Orthorhombic SrCaVTaO6 from first principles

SrCaVTaO6 was derived from Sr2VNbO6 (P4/mmm; itself made from SrVO3 by substitution) by replacing Nb by Ta, then replacing 50% of the Sr by Ca in an ordered pattern.

The geometry is from PBE (VASP, 520 eV cutoff) under symmetry constraints. Single-point runs followed with r2SCAN (VASP). Values from the machine-learned potential PET-OMat-S follow a separate relaxation.

Computing times, on virtual CPUs of a shared server
Method | k-points | One run
PBE (VASP) | 5×5×8 | 2.2 min on 6 CPUs
r2SCAN (VASP) | 5×5×8 | 5.4 min on 8 CPUs
PET-OMat-S | n/a | under 1 s on 1 CPU
One run is the wall time to compute the 10-atom cell from scratch, at fixed geometry with those k-points, plus any analysis of its bands, orbitals and charges, which differs between methods.

A machine-learned potential finds that this structure, once disturbed, distorts and gains at least 47 meV per atom. The density of states is a broadened average over interpolated bands, and can be 20% or more from the value at the Fermi level itself. PBE often misses the gap of magnetic compounds like this one. The spins were started parallel, and another order may lie lower.

data_SrCaVTaO6
_symmetry_space_group_name_H-M 'Pmmm'
_symmetry_Int_Tables_number 47
_cell_length_a 3.964
_cell_length_b 5.601
_cell_length_c 5.647
_cell_angle_alpha 90
_cell_angle_beta 90
_cell_angle_gamma 90
loop_
_atom_site_label
_atom_site_fract_x
_atom_site_fract_y
_atom_site_fract_z
O1 0.5 0.2508 0.2459
O2 0 0 0
O3 0 0.5 0.5
V1 0.5 0.5 0.5
Ca1 0 0.5 0
Sr1 0 0 0.5
Ta1 0.5 0 0

Method | Formation energy (eV/atom) | Spin moment per atom (μB) | Volume per atom (Å³) | Density of states within 0.4 eV of E_F (states/eV per atom)
PBE | −2.844 | 0.20 | 12.54 | 0.23
PET-OMat-S | n/a | n/a | 12.79 | n/a
r2SCAN | n/a | 0.20 | n/a | 0.16

It has no band gap in PBE, and the states at the Fermi level are mainly V d.

At 0 K, PET-OMat-S finds it unstable, with imaginary vibration at the zone centre (down to 153i cm⁻¹).